TiMn2Ir5C2 (P4/mbm)

The starting structure is that of Sc2TiIr5B2 (P4/mbm), with Sc replaced by Mn, and B replaced by C.

VASP relaxed the atoms and the lattice in PBE, with PBE PAW potentials (C, Ti_pv, Mn_pv, Ir), a 520 eV cutoff, Gaussian smearing of 0.1 eV and 3×3×9 k-points along the computed cell's own vectors. The spins are collinear and spin–orbit coupling is left out, so no moment has an orbital part. An atom's moment is the part within a sphere round it, so the atoms' moments needn't add up to the cell's. In a test, such moments on V to Ni lay typically 0.2 to 0.4 μB from measured ordered moments. In a test, a search of spin orders like the one below ended with antiparallel spins for three in four known antiferromagnets, and with parallel ones for seven in eight ferromagnets.

Computing times, on virtual CPUs of a shared server
Method | k-points | Work | Runs | Total CPU time
PBE (VASP) | 3×3×9 | 1 cell of 20 atoms, relaxed | 11 | 4.7 h
A total includes any relaxation, mostly from another method's geometry, and further runs for band edges, spin states, other properties or references, whose cells and meshes can differ.

A machine-learned potential finds that the relaxed structure, once disturbed, distorts and gains about 86 meV per atom or more. The PBE formation energy is against the pure elements, each relaxed by the same method, and has no fitted corrections. In a test on known compounds, such values lay typically 0.05 eV per atom from measured enthalpies, and over 0.18 in one case of ten.

The crystal is tetragonal (P4/mbm). Its 20-atom cell in POSCAR format:
TiMn2Ir5C2
1.0
9.4595 0 0
0 9.4595 0
0 0 2.9591
C Ti Mn Ir
4 2 4 10
Direct
0.1199 0.6199 0
0.8801 0.3801 0
0.6199 0.8801 0
0.3801 0.1199 0
0 0 0
0.5 0.5 0
0.6812 0.1812 0
0.3188 0.8188 0
0.1812 0.3188 0
0.8188 0.6812 0
0.2234 0.0698 0.5
0.7766 0.9302 0.5
0.0698 0.7766 0.5
0.7234 0.4302 0.5
0.9302 0.2234 0.5
0.2766 0.5698 0.5
0.5698 0.7234 0.5
0.4302 0.2766 0.5
0.5 0 0.5
0 0.5 0.5

Spin moments in μB, in the same order of atoms:
PBE: 0.00 0.00 0.00 0.00 0.00 0.00 3.98 3.98 −3.98 −3.98 0.00 0.00 0.00 0.00 0.00 0.00 0.00 0.00 0.11 −0.11

Net spin moment of the 20-atom cell: PBE gives 0.00 μB
Formation energy: PBE gives 0.179 eV/atom
Volume: PBE gives 13.24 Å³ per atom

In PBE the state given has antiparallel spins that cancel, and no gap or one of under 0.1 eV. Its spins started with sizes of 4 μB on Mn. The crystal was first relaxed from a start with parallel spins, and two other patterns of signs were then tried at that geometry. The lower lay 48 meV per atom of Mn below the first state, so it was relaxed in its turn and is the one given. The first had parallel spins, with a net moment of 18.96 μB for this cell. An order that wasn't tried may lie lower. The relaxation kept the symmetry of the atoms and their starting spins. Any distortions of under 0.02 Å were then averaged out.

As the formation energy is positive, the crystal is unstable against its elements in this method.